MnPt5Sb (P4/mmm)

MnPt5Sb was modelled from MnNi5Sb (P4/mmm) by replacing Ni by Cu, then replacing Cu by Pt.

PBEsol: plane-wave DFT (VASP), gave the structure
HSE06: hybrid DFT (our DFT code), at the PBEsol geometry

Computing times, on virtual CPUs of a shared AMD EPYC server
Method | k-points | One run
PBEsol (VASP) | 11×11×5 | not given
r2SCAN (our DFT code) | 11×11×5 | 53 s on 1 CPU
HSE06 (our DFT code) | 9×9×4 | 42 s on 12 CPUs
PBEsol+DMFT (w2dynamics) | 10×10×4 | not given
One run is the wall time to compute the 7-atom cell from scratch, at fixed geometry with those k-points, plus any analysis of its bands, orbitals and charges, which differs between methods. DMFT's k-points and times are for primitive cells, which can have fewer atoms, and one run covers its bands and all the iterations of its loop.

The formation energy's elemental references include antiferromagnetic fcc Mn. The anisotropy is the energy with the spins across an axis, as a mean over such directions, less that with them along it. Here that axis is the crystal's main axis of symmetry. It is the spin-orbit part alone, with no dipolar or shape energy, for a perfectly ordered crystal at 0 K, from the magnetic force theorem on a finer k-mesh than the one listed (in the first method, 17×17×9). In tests on 17 metals, PBEsol gave the measured sign for 16, but came within a factor of two for only 10. HSE06 tends to make a metal's bands too wide and its moments too large, so a GGA is often nearer to measurement. Bulk MnPt5Sb was computed with parallel spins. At its relaxed geometry under PBEsol, the lower of two antiparallel starts ends about 40 meV per magnetic atom higher, and no other order was tried.

The crystal is tetragonal (P4/mmm). Its primitive cell in extended XYZ format, in Å:
7
Lattice="3.9052 0 0 0 3.9052 0 0 0 7.5669" pbc="T T T"
Mn 0 0 0
Pt 1.953 1.953 0
Pt 0 1.953 1.929
Pt 0 1.953 5.638
Pt 1.953 0 1.929
Pt 1.953 0 5.638
Sb 1.953 1.953 3.783

Formation energy (eV/atom): PBEsol gives −0.305
Spin moment per atom (μB): PBEsol gives 0.63, HSE06 gives 0.70
Volume per atom (Å³): PBEsol gives 16.49
Magnetocrystalline anisotropy (positive for an easy axis), in meV/atom: PBEsol gives −0.080

It has no band gap in PBEsol, and the states at the Fermi level are mainly Pt d. It has none in HSE06 either. r2SCAN in our DFT code disagrees on the formation energy, giving −0.457 eV/atom. Dynamical mean-field theory (PBEsol+DMFT in w2dynamics; U = 6 eV and J = 0.76 eV on Mn d; a static U of 2 eV on Sb p) describes the paramagnet at 600 K. Such results depend on U and J, and some true Mott insulators stay metals. The paramagnet is a metal whose carriers scatter off the localised d electrons of Mn, so no mass enhancement is given. It has unscreened d moments of up to 4.0 μB.

At 0 K, PBEsol in our DFT code finds no imaginary vibration at the zone centre.